Crystal record: ZrMoS2Te2 (Cm)

The starting structure is that of MoS2 (R3m), with half of the Mo replaced by Zr and half of the S replaced by Te in one ordered arrangement.

Our DFT code relaxed the cell in r2SCAN+D3(BJ), with our DFT code's soft PAW datasets, plane waves to 500 eV, Gaussian smearing of 0.1 eV. That geometry also served for the hybrid HSE06+D3(BJ) (our DFT code) and the hybrid HISS (our DFT code). A copy was also relaxed with rVV10 (our DFT code).

Computing times, on virtual CPUs of a shared AMD EPYC server
Method | k-points | One run
r2SCAN+D3(BJ) (our DFT code) | 11×6×11 | 2.6 min on 1 CPU
r2SCAN+D3(BJ) (VASP) | 11×6×11 | not given
rVV10 (our DFT code) | 11×6×11 | 2.1 min on 1 CPU
MGGAC (VASP) | 11×6×11 | not given
r2SCAN+rVV10 (VASP) | 11×6×11 | not given
HSE06+D3(BJ) (our DFT code) | 10×6×10 | 1.9 min on 8 CPUs
HISS (our DFT code) | 10×6×10 | 1.8 min on 8 CPUs
One run is the wall time to compute the 6-atom cell from scratch, at fixed geometry with those k-points, plus any analysis of its bands, orbitals and charges, which differs between methods.

The formation energy's elemental references include the S8 molecule. HSE06+D3(BJ) tends to make a metal's bands too wide and its moments too large, so a GGA is often nearer to measurement. HISS tends to make a metal's bands too wide and its moments too large, so a GGA is often nearer to measurement. HISS is a doubly range-separated hybrid on PBE, with exact exchange only at middle range. The density of states is a broadened average over interpolated bands, and can be 20% or more from the value at the Fermi level itself.

The crystal is monoclinic (Cm). Its primitive cell in extended XYZ format, in Å:
6
Lattice="0 3.5158 0 -0.8872 0 6.1097 6.6046 -1.7579 -0.1275" pbc="T T T"
S 4.72 1.758 1.531
S 4.319 0 4.867
Zr 5.891 0 2.88
Mo 5.641 1.758 5.952
Te 1.471 0 2.275
Te 1.002 1.758 5.408

Property | Method and value
Formation energy (eV/atom) | r2SCAN+D3(BJ) gives −0.886, rVV10 gives −0.762
Volume per atom (Å³) | r2SCAN+D3(BJ) gives 23.58, rVV10 gives 24.34
Bulk modulus (GPa) | rVV10 gives 41
Density of states at E_F (states/eV per atom) | r2SCAN+D3(BJ) gives 0.63, HSE06+D3(BJ) gives 0.35, rVV10 gives 0.76, HISS gives 0.28
Shear modulus (GPa) | rVV10 gives 18
Highest phonon at Γ (cm⁻¹) | rVV10 gives 329

It has no band gap in r2SCAN+D3(BJ). It has none in HSE06+D3(BJ) or HISS either.

At 0 K, rVV10 finds no imaginary vibration at the zone centre.